Crystal record: Hf4ZnPbC2 (P-6m2)

This crystal was modelled from Ti4ZnPbC2 (P-6m2; itself made from Ti2AlC by substitution) by replacing Ti by Hf.

How was it computed?
PBE: plane-wave DFT (GPAW), gave the structure
MACE-MPA-0: machine-learned potential, relaxed for itself

Computing times, on virtual CPUs of a shared server
Method | k-points | One run
PBE (GPAW) | 14×14×3 | 2 min on 4 CPUs
MS2 (VASP) | 14×14×3 | not given
MACE-MPA-0 | n/a | under 1 s on 1 CPU
One run is the wall time to compute the 8-atom cell from scratch, at fixed geometry with those k-points, plus any analysis of its bands, orbitals and charges, which differs between methods.

The density of states is a broadened average over interpolated bands, and can be 20% or more from the value at the Fermi level itself. The formation energy's elemental references include diamond-cubic C.

Where are the atoms?
The crystal is hexagonal (P-6m2). Its primitive cell in POSCAR format:
Hf4ZnPbC2
1.0
1.6649 0 2.8837
1.6649 0 -2.8837
0 14.5051 0
C Hf Zn Pb
2 4 1 1
Direct
0.6667 0.3333 0.7437
0.6667 0.3333 0.2563
0 0 0.8274
0.3333 0.6667 0.3423
0.3333 0.6667 0.6577
0 0 0.1726
0 0 0.5
0.3333 0.6667 0

What does the calculation predict?
Method | Formation energy (eV/atom) | Volume per atom (Å³) | Bulk modulus (GPa) | Density of states at E_F (states/eV per atom)
PBE | −0.621 | 17.41 | n/a | 0.39
MACE-MPA-0 | −0.655 | 17.15 | 129 | n/a

It has no band gap in PBE, and the states at the Fermi level are mainly Hf d.

What is known of its stability?
At 0 K, MACE-MPA-0 finds no imaginary vibration in a supercell of 32 atoms.